Ga5N2AsSb2 (Cm)

This crystal was modelled from In5N2AsSb2 (Cm; itself made from InSb by substitution) by replacing In by Ga.

Method
The geometry is from r2SCAN (our DFT code, 500 eV cutoff) under symmetry constraints. Values from the hybrid HSE06 (our DFT code) and PBEsol (our DFT code) follow a separate relaxation.

Computing times, on virtual CPUs of a shared AMD EPYC server
Method | k-points | One run
r2SCAN (our DFT code) | 8×8×8 | 2.9 min on 2 CPUs
PBEsol (our DFT code) | 8×8×8 | 3.5 min on 1 CPU
r2SCAN+SOC (our DFT code) | 8×8×8 | 3.9 min on 8 CPUs
SCAN+rVV10 (VASP) | 8×8×8 | not given
HSE06 (our DFT code) | 8×8×8 | 1.8 min on 16 CPUs
HISS (our DFT code) | 8×8×8 | 1.8 min on 16 CPUs
One run is the wall time to compute the 10-atom cell from scratch, at fixed geometry with those k-points, plus any analysis of its bands, orbitals and charges, which differs between methods.

HSE06 tends to make a metal's bands too wide and its moments too large, so a GGA is often nearer to measurement. The density of states is a broadened average over interpolated bands, and can be 20% or more from the value at the Fermi level itself.

Structure
data_Ga5N2AsSb2
_symmetry_space_group_name_H-M 'Cm'
_symmetry_Int_Tables_number 8
_cell_length_a 12.692
_cell_length_b 3.771
_cell_length_c 9.359
_cell_angle_alpha 90
_cell_angle_beta 120.09
_cell_angle_gamma 90
loop_
_atom_site_label
_atom_site_fract_x
_atom_site_fract_y
_atom_site_fract_z
N1 0.9882 0 0.7136
N2 0.4157 0 0.3891
As1 0.2009 0 0.5524
Ga1 0.9917 0 0.925
Ga2 0.5748 0 0.4018
Ga3 0.1621 0 0.7819
Ga4 0.8429 0 0.277
Ga5 0.4159 0 0.5992
Sb1 0.6036 0 0.1418
Sb2 0.8041 0 0.9682

Stability
At 0 K, r2SCAN finds no imaginary vibration at the zone centre.

Properties
Formation energy (eV/atom): r2SCAN gives −0.134, HSE06 gives −0.094, PBEsol gives −0.082
Volume per atom (Å³): r2SCAN gives 19.38, HSE06 gives 19.36, PBEsol gives 19.18
Bulk modulus (GPa): PBEsol gives 80
Density of states at E_F (states/eV per atom): r2SCAN gives 0.08, HSE06 gives 0.08, PBEsol gives 0.09
Shear modulus (GPa): PBEsol gives 42
Debye temperature from elasticity (K): PBEsol gives 328

It has no band gap in r2SCAN, and the states at the Fermi level are mainly Ga p, Sb p and Ga s. It has none in HSE06 or HISS either.